Relaxed structures: MgCd3Zn2O6

One point defect at a time was put into MgCd3Zn2O6: Cd-on-Mg antisite; Zn-on-Cd antisite (site 3 of 3). The perfect cell has 48 atoms. Its lattice was held, and the atoms relaxed.

MgCd3Zn2O6 (P3m1), relaxed in r2SCAN (VASP):
{"group": "P3m1", "cell": {"a": 3.397, "c": 16.895}, "sites": [["Cd", "1a", 0, 0, 0.1516], ["Cd", "1c", "2/3", "1/3", 0.3361], ["Cd", "1c", "2/3", "1/3", 0.6694], ["Mg", "1c", "2/3", "1/3", 0.9879], ["O", "1a", 0, 0, 0.0205], ["O", "1a", 0, 0, 0.39], ["O", "1a", 0, 0, 0.7233], ["O", "1c", "2/3", "1/3", 0.2063], ["O", "1c", "2/3", "1/3", 0.5383], ["O", "1c", "2/3", "1/3", 0.8725], ["Zn", "1a", 0, 0, 0.5052], ["Zn", "1a", 0, 0, 0.8383]]}

MgCd3Zn2O6 (P3m1), relaxed in PBEsol (Quantum ESPRESSO):
{"group": "P3m1", "cell": {"a": 3.385, "c": 16.835}, "sites": [["Cd", "1b", "1/3", "2/3", 0.3359], ["Cd", "1b", "1/3", "2/3", 0.6688], ["Cd", "1c", "2/3", "1/3", 0.152], ["Mg", "1b", "1/3", "2/3", 0.9888], ["O", "1b", "1/3", "2/3", 0.2067], ["O", "1b", "1/3", "2/3", 0.5381], ["O", "1b", "1/3", "2/3", 0.8721], ["O", "1c", "2/3", "1/3", 0.0214], ["O", "1c", "2/3", "1/3", 0.3897], ["O", "1c", "2/3", "1/3", 0.7227], ["Zn", "1c", "2/3", "1/3", 0.505], ["Zn", "1c", "2/3", "1/3", 0.8381]]}

A neutral Cd-on-Mg antisite in MgCd3Zn2O6 (P3m1), 48-atom cell, relaxed in r2SCAN (VASP):
{"group": "P3m1", "cell": {"a": 6.794, "c": 16.895}, "sites": [["Cd", "1a", 0, 0, 0.0107], ["Cd", "1a", 0, 0, 0.3292], ["Cd", "1a", 0, 0, 0.6647], ["Cd", "1c", "2/3", "1/3", 0.8489], ["Cd", "3d", 0.1687, 0.3374, 0.8452], ["Cd", "3d", 0.5001, 0.0002, 0.6622], ["Cd", "3d", 0.5014, 0.0028, 0.3327], ["Mg", "3d", 0.0008, 0.5004, 0.0119], ["O", "1a", 0, 0, 0.1393], ["O", "1a", 0, 0, 0.4607], ["O", "1a", 0, 0, 0.7943], ["O", "1c", "2/3", "1/3", 0.2765], ["O", "1c", "2/3", "1/3", 0.6093], ["O", "1c", "2/3", "1/3", 0.9801], ["O", "3d", 0.0005, 0.5003, 0.1278], ["O", "3d", 0.1657, 0.3314, 0.6097], ["O", "3d", 0.1688, 0.3376, 0.2792], ["O", "3d", 0.1798, 0.3597, 0.9751], ["O", "3d", 0.5, 0, 0.4629], ["O", "3d", 0.5021, 0.0041, 0.7914], ["Zn", "1c", "2/3", "1/3", 0.1616], ["Zn", "1c", "2/3", "1/3", 0.4949], ["Zn", "3d", 0.1659, 0.3318, 0.4948], ["Zn", "3d", 0.1694, 0.3387, 0.1646]]}

A neutral Cd-on-Mg antisite in MgCd3Zn2O6 (P3m1), 48-atom cell, relaxed in PBEsol (Quantum ESPRESSO):
{"group": "P3m1", "cell": {"a": 6.77, "c": 16.835}, "sites": [["Cd", "1a", 0, 0, 0.01], ["Cd", "1a", 0, 0, 0.3297], ["Cd", "1a", 0, 0, 0.6649], ["Cd", "1c", "2/3", "1/3", 0.8486], ["Cd", "3d", 0.1685, 0.337, 0.8449], ["Cd", "3d", 0.5001, 0.0002, 0.6626], ["Cd", "3d", 0.5012, 0.0023, 0.333], ["Mg", "3d", 0.5, 0.0001, 0.0113], ["O", "1a", 0, 0, 0.1389], ["O", "1a", 0, 0, 0.4609], ["O", "1a", 0, 0, 0.7937], ["O", "1c", "2/3", "1/3", 0.2774], ["O", "1c", "2/3", "1/3", 0.6096], ["O", "1c", "2/3", "1/3", 0.9793], ["O", "3d", 0, 0.5, 0.463], ["O", "3d", 0.0003, 0.5001, 0.1283], ["O", "3d", 0.1658, 0.3316, 0.6099], ["O", "3d", 0.1686, 0.3372, 0.2795], ["O", "3d", 0.1791, 0.3583, 0.9744], ["O", "3d", 0.5021, 0.0042, 0.7911], ["Zn", "1c", "2/3", "1/3", 0.1622], ["Zn", "1c", "2/3", "1/3", 0.495], ["Zn", "3d", 0.1659, 0.3317, 0.4949], ["Zn", "3d", 0.1692, 0.3383, 0.1644]]}

A neutral Zn-on-Cd antisite (site 3 of 3) in MgCd3Zn2O6 (P3m1), 48-atom cell, relaxed in r2SCAN (VASP):
{"group": "P3m1", "cell": {"a": 6.794, "c": 16.895}, "sites": [["Cd", "1a", 0, 0, 0.3303], ["Cd", "1c", "2/3", "1/3", 0.8482], ["Cd", "3d", 0.0023, 0.5012, 0.6645], ["Cd", "3d", 0.1606, 0.3213, 0.8442], ["Cd", "3d", 0.5, 0, 0.3329], ["Mg", "1a", 0, 0, 0.0115], ["Mg", "3d", 0.0007, 0.5003, 0.01], ["O", "1a", 0, 0, 0.1274], ["O", "1a", 0, 0, 0.462], ["O", "1a", 0, 0, 0.7771], ["O", "1c", "2/3", "1/3", 0.2775], ["O", "1c", "2/3", "1/3", 0.6122], ["O", "1c", "2/3", "1/3", 0.9792], ["O", "3d", 0.0005, 0.5002, 0.1262], ["O", "3d", 0.0008, 0.5004, 0.7943], ["O", "3d", 0.002, 0.501, 0.4651], ["O", "3d", 0.1554, 0.3108, 0.6153], ["O", "3d", 0.1657, 0.3314, 0.9765], ["O", "3d", 0.1676, 0.3352, 0.2773], ["Zn", "1a", 0, 0, 0.6581], ["Zn", "1c", "2/3", "1/3", 0.1614], ["Zn", "1c", "2/3", "1/3", 0.4974], ["Zn", "3d", 0.1647, 0.3295, 0.4988], ["Zn", "3d", 0.1672, 0.3344, 0.1617]]}

A neutral Zn-on-Cd antisite (site 3 of 3) in MgCd3Zn2O6 (P3m1), 48-atom cell, relaxed in PBEsol (Quantum ESPRESSO):
{"group": "P3m1", "cell": {"a": 6.77, "c": 16.835}, "sites": [["Cd", "1a", 0, 0, 0.3311], ["Cd", "1c", "2/3", "1/3", 0.8474], ["Cd", "3d", 0.0001, 0.5, 0.3335], ["Cd", "3d", 0.0025, 0.5013, 0.6643], ["Cd", "3d", 0.1606, 0.3213, 0.8438], ["Mg", "1a", 0, 0, 0.0107], ["Mg", "3d", 0.0006, 0.5003, 0.0093], ["O", "1a", 0, 0, 0.1278], ["O", "1a", 0, 0, 0.4624], ["O", "1a", 0, 0, 0.777], ["O", "1c", "2/3", "1/3", 0.2783], ["O", "1c", "2/3", "1/3", 0.6123], ["O", "1c", "2/3", "1/3", 0.978], ["O", "3d", 0.0004, 0.5002, 0.1267], ["O", "3d", 0.0011, 0.5006, 0.7938], ["O", "3d", 0.002, 0.501, 0.4652], ["O", "3d", 0.1556, 0.3112, 0.6155], ["O", "3d", 0.1658, 0.3316, 0.9755], ["O", "3d", 0.1675, 0.3351, 0.2781], ["Zn", "1a", 0, 0, 0.6583], ["Zn", "1c", "2/3", "1/3", 0.1621], ["Zn", "1c", "2/3", "1/3", 0.4972], ["Zn", "3d", 0.1649, 0.3297, 0.4989], ["Zn", "3d", 0.1671, 0.3343, 0.1623]]}
